Relaxed structures: LiCuB2Si2

In LiCuB2Si2, every Cu atom was replaced by Ag or Au. Each began in the structure of LiCuB2Si2, and the atoms and the lattice relaxed within its symmetry.

LiAgB2Si2 (P-3m1), held on the lattice of LiCuB2Si2, relaxed in PBE (GPAW):
{"group": "P-3m1", "cell": {"a": 3.426, "c": 7.409}, "sites": [["Ag", "1a", 0, 0, 0], ["B", "2d", "1/3", "2/3", 0.2804], ["Li", "1b", 0, 0, 0.5], ["Si", "2d", "1/3", "2/3", 0.7337]]}
